Relaxed structures: BeSnPSb

In BeSnPSb, every Sn atom was replaced by Ge or Pb. Each began in the structure of BeSnPSb, and the atoms and the lattice relaxed within its symmetry.

BeSnPSb (Cc), relaxed in HISS:
{"group": "Cc", "cell": {"a": 8.079, "b": 8.074, "c": 6.943, "beta": 125.02}, "sites": [["Be", "4a", 0.4882, 0.3989, 0.5002], ["P", "4a", 0.4054, 0.3985, 0.7511], ["Sb", "4a", 0.3551, 0.1502, 0.2487], ["Sn", "4a", 0.0266, 0.3605, 0.5]]}

BeGePSb (Cc), relaxed in PBEsol:
{"group": "Cc", "cell": {"a": 7.782, "b": 7.781, "c": 6.706, "beta": 125.29}, "sites": [["Be", "4a", 0.2349, 0.3504, 0.5], ["Ge", "4a", 0.2779, 0.1077, 0.9999], ["P", "4a", 0.3963, 0.1399, 0.7486], ["Sb", "4a", 0.3662, 0.3913, 0.2515]]}

BeGePSb (Cc), relaxed in HSE06:
{"group": "Cc", "cell": {"a": 7.807, "b": 7.806, "c": 6.725, "beta": 125.33}, "sites": [["Be", "4a", 0.2358, 0.3512, 0.5], ["Ge", "4a", 0.2772, 0.108, 0.9998], ["P", "4a", 0.3951, 0.1384, 0.749], ["Sb", "4a", 0.3672, 0.39, 0.2512]]}

BeGePSb (Cc), relaxed in HISS:
{"group": "Cc", "cell": {"a": 7.779, "b": 7.779, "c": 6.698, "beta": 125.31}, "sites": [["Be", "4a", 0.2641, 0.3515, 0.5], ["Ge", "4a", 0.2231, 0.1079, 0.0002], ["P", "4a", 0.1061, 0.1371, 0.2509], ["Sb", "4a", 0.1315, 0.3887, 0.749]]}

BePbPSb (Cc), relaxed in PBEsol:
{"group": "Cc", "cell": {"a": 8.19, "b": 8.205, "c": 7.029, "beta": 124.97}, "sites": [["Be", "4a", 0.4872, 0.4033, 0.5019], ["P", "4a", 0.4181, 0.409, 0.7544], ["Pb", "4a", 0.0262, 0.3648, 0.4976], ["Sb", "4a", 0.3439, 0.1643, 0.2461]]}

BePbPSb (Cc), relaxed in HSE06:
{"group": "Cc", "cell": {"a": 8.225, "b": 8.224, "c": 7.043, "beta": 124.83}, "sites": [["Be", "4a", 0.4884, 0.4012, 0.501], ["P", "4a", 0.4137, 0.406, 0.7526], ["Pb", "4a", 0.0263, 0.3637, 0.499], ["Sb", "4a", 0.3469, 0.1594, 0.2473]]}

BePbPSb (Cc), relaxed in HISS:
{"group": "Cc", "cell": {"a": 8.19, "b": 8.184, "c": 7.022, "beta": 124.78}, "sites": [["Be", "4a", 0.4886, 0.4007, 0.5008], ["P", "4a", 0.4116, 0.4042, 0.7521], ["Pb", "4a", 0.0263, 0.3632, 0.4995], ["Sb", "4a", 0.3487, 0.1571, 0.2477]]}

BePbPSb (Cc), held on the lattice of BeSnPSb, relaxed in r2SCAN:
{"group": "Cc", "cell": {"a": 8.135, "b": 8.13, "c": 6.983, "beta": 124.97}, "sites": [["Be", "4a", 0.4877, 0.4023, 0.5017], ["P", "4a", 0.4167, 0.4083, 0.7538], ["Pb", "4a", 0.0261, 0.3643, 0.4982], ["Sb", "4a", 0.3448, 0.1625, 0.2463]]}

BePbPSb (Cc), held on the lattice of BeSnPSb, relaxed in PBEsol:
{"group": "Cc", "cell": {"a": 8.076, "b": 8.074, "c": 6.937, "beta": 125.03}, "sites": [["Be", "4a", 0.4873, 0.4038, 0.5024], ["P", "4a", 0.4194, 0.4091, 0.7551], ["Pb", "4a", 0.0264, 0.366, 0.4977], ["Sb", "4a", 0.3422, 0.1665, 0.2449]]}

BePbPSb (Cc), held on the lattice of BeSnPSb, relaxed in HSE06:
{"group": "Cc", "cell": {"a": 8.102, "b": 8.101, "c": 6.964, "beta": 125.02}, "sites": [["Be", "4a", 0.4881, 0.4016, 0.5012], ["P", "4a", 0.4154, 0.4069, 0.7532], ["Pb", "4a", 0.0263, 0.3641, 0.4989], ["Sb", "4a", 0.3455, 0.1612, 0.2467]]}

BePbPSb (Cc), held on the lattice of BeSnPSb, relaxed in HISS:
{"group": "Cc", "cell": {"a": 8.08, "b": 8.072, "c": 6.945, "beta": 125.08}, "sites": [["Be", "4a", 0.4883, 0.4008, 0.5008], ["P", "4a", 0.4132, 0.4051, 0.7525], ["Pb", "4a", 0.0262, 0.3633, 0.4995], ["Sb", "4a", 0.3476, 0.1585, 0.2472]]}
